Relaxed structures: La4Cu2O

In La4Cu2O, one O atom in 5 was replaced by F or S. All runs used one cell of 35 atoms, in which the atoms and the lattice relaxed.

La4Cu2O (I4/mmm), relaxed in HSEsol:
{"group": "I4/mmm", "cell": {"a": 4.946, "c": 14.265}, "sites": [["Cu", "4e", 0, 0, 0.38], ["La", "4c", 0, 0.5, 0], ["La", "4e", 0, 0, 0.1872], ["O", "2a", 0, 0, 0]]}

La4Cu2O (I4/mmm), relaxed in HSE06:
{"group": "I4/mmm", "cell": {"a": 4.996, "c": 14.478}, "sites": [["Cu", "4e", 0, 0, 0.38], ["La", "4c", 0, 0.5, 0], ["La", "4e", 0, 0, 0.1876], ["O", "2a", 0, 0, 0]]}

F substituting for O in La4Cu2O (I4/mmm), 1 in 5, relaxed in r2SCAN:
{"group": "I4/m", "cell": {"a": 11.187, "c": 14.382}, "sites": [["Cu", "4e", 0, 0, 0.3848], ["Cu", "16i", 0.0988, 0.7034, 0.1172], ["F", "2a", 0, 0, 0], ["La", "4c", 0, 0.5, 0], ["La", "4e", 0, 0, 0.1965], ["La", "8h", 0.0998, 0.2006, 0.5], ["La", "8h", 0.1034, 0.2062, 0], ["La", "16i", 0.0992, 0.7006, 0.3084], ["O", "8h", 0.0992, 0.7001, 0.5]]}

F substituting for O in La4Cu2O (I4/mmm), 1 in 5, relaxed in PBEsol:
{"group": "I4/m", "cell": {"a": 11.006, "c": 14.238}, "sites": [["Cu", "4e", 0, 0, 0.3839], ["Cu", "16i", 0.0984, 0.7028, 0.1193], ["F", "2a", 0, 0, 0], ["La", "4c", 0, 0.5, 0], ["La", "4e", 0, 0, 0.1947], ["La", "8h", 0.0995, 0.2012, 0.5], ["La", "8h", 0.103, 0.2051, 0], ["La", "16i", 0.1, 0.7, 0.3118], ["O", "8h", 0.1003, 0.7001, 0.5]]}

F substituting for O in La4Cu2O (I4/mmm), 1 in 5, relaxed in r2SCAN+D4:
{"group": "I4/m", "cell": {"a": 11.146, "c": 14.347}, "sites": [["Cu", "4e", 0, 0, 0.3845], ["Cu", "16i", 0.0988, 0.7034, 0.1176], ["F", "2a", 0, 0, 0], ["La", "4c", 0, 0.5, 0], ["La", "4e", 0, 0, 0.1964], ["La", "8h", 0.0999, 0.2007, 0.5], ["La", "8h", 0.1033, 0.2061, 0], ["La", "16i", 0.0992, 0.7005, 0.3085], ["O", "8h", 0.0992, 0.7002, 0.5]]}

F substituting for O in La4Cu2O (I4/mmm), 1 in 5, relaxed in HSEsol:
{"group": "I4/m", "cell": {"a": 11.08, "c": 14.297}, "sites": [["Cu", "4e", 0, 0, 0.3835], ["Cu", "16i", 0.0989, 0.7024, 0.1191], ["F", "2a", 0, 0, 0], ["La", "4c", 0, 0.5, 0], ["La", "4e", 0, 0, 0.1948], ["La", "8h", 0.0994, 0.2008, 0.5], ["La", "8h", 0.1032, 0.2056, 0], ["La", "16i", 0.0996, 0.7003, 0.3117], ["O", "8h", 0.1001, 0.7001, 0.5]]}

F substituting for O in La4Cu2O (I4/mmm), 1 in 5, relaxed in HSE06:
{"group": "I4/m", "cell": {"a": 11.198, "c": 14.511}, "sites": [["Cu", "4e", 0, 0, 0.3835], ["Cu", "16i", 0.099, 0.7024, 0.1189], ["F", "2a", 0, 0, 0], ["La", "4c", 0, 0.5, 0], ["La", "4e", 0, 0, 0.1953], ["La", "8h", 0.0994, 0.2007, 0.5], ["La", "8h", 0.1036, 0.2064, 0], ["La", "16i", 0.0995, 0.7004, 0.3111], ["O", "8h", 0.0998, 0.7002, 0.5]]}

S substituting for O in La4Cu2O (I4/mmm), 1 in 5, relaxed in r2SCAN:
{"group": "I4/m", "cell": {"a": 11.395, "c": 14.311}, "sites": [["Cu", "4e", 0, 0, 0.3914], ["Cu", "16i", 0.1004, 0.6984, 0.1138], ["La", "4c", 0, 0.5, 0], ["La", "4e", 0, 0, 0.1988], ["La", "8h", 0.1013, 0.1995, 0.5], ["La", "8h", 0.1081, 0.2159, 0], ["La", "16i", 0.0954, 0.7015, 0.3074], ["O", "8h", 0.0902, 0.7029, 0.5], ["S", "2a", 0, 0, 0]]}

S substituting for O in La4Cu2O (I4/mmm), 1 in 5, relaxed in PBEsol:
{"group": "I4/m", "cell": {"a": 11.218, "c": 14.14}, "sites": [["Cu", "4e", 0, 0, 0.3909], ["Cu", "16i", 0.1003, 0.6985, 0.116], ["La", "4c", 0, 0.5, 0], ["La", "4e", 0, 0, 0.197], ["La", "8h", 0.1024, 0.1992, 0.5], ["La", "8h", 0.1077, 0.2151, 0], ["La", "16i", 0.0956, 0.7006, 0.311], ["O", "8h", 0.0898, 0.7027, 0.5], ["S", "2a", 0, 0, 0]]}

S substituting for O in La4Cu2O (I4/mmm), 1 in 5, relaxed in r2SCAN+D4:
{"group": "I4/m", "cell": {"a": 11.349, "c": 14.279}, "sites": [["Cu", "4e", 0, 0, 0.3911], ["Cu", "16i", 0.1006, 0.6985, 0.1143], ["La", "4c", 0, 0.5, 0], ["La", "4e", 0, 0, 0.1988], ["La", "8h", 0.1018, 0.1994, 0.5], ["La", "8h", 0.108, 0.216, 0], ["La", "16i", 0.0953, 0.7014, 0.3074], ["O", "8h", 0.0899, 0.7029, 0.5], ["S", "2a", 0, 0, 0]]}

S substituting for O in La4Cu2O (I4/mmm), 1 in 5, relaxed in HSEsol:
{"group": "I4/m", "cell": {"a": 11.274, "c": 14.249}, "sites": [["Cu", "4e", 0, 0, 0.3898], ["Cu", "16i", 0.1006, 0.6991, 0.1157], ["La", "4c", 0, 0.5, 0], ["La", "4e", 0, 0, 0.197], ["La", "8h", 0.102, 0.1991, 0.5], ["La", "8h", 0.1081, 0.2151, 0], ["La", "16i", 0.0957, 0.7008, 0.3102], ["O", "8h", 0.0899, 0.7027, 0.5], ["S", "2a", 0, 0, 0]]}

S substituting for O in La4Cu2O (I4/mmm), 1 in 5, relaxed in HSE06:
{"group": "I4/m", "cell": {"a": 11.385, "c": 14.467}, "sites": [["Cu", "4e", 0, 0, 0.3885], ["Cu", "16i", 0.1009, 0.6989, 0.1159], ["La", "4c", 0, 0.5, 0], ["La", "4e", 0, 0, 0.1963], ["La", "8h", 0.1012, 0.1991, 0.5], ["La", "8h", 0.1079, 0.2153, 0], ["La", "16i", 0.0959, 0.7011, 0.3097], ["O", "8h", 0.0904, 0.7029, 0.5], ["S", "2a", 0, 0, 0]]}
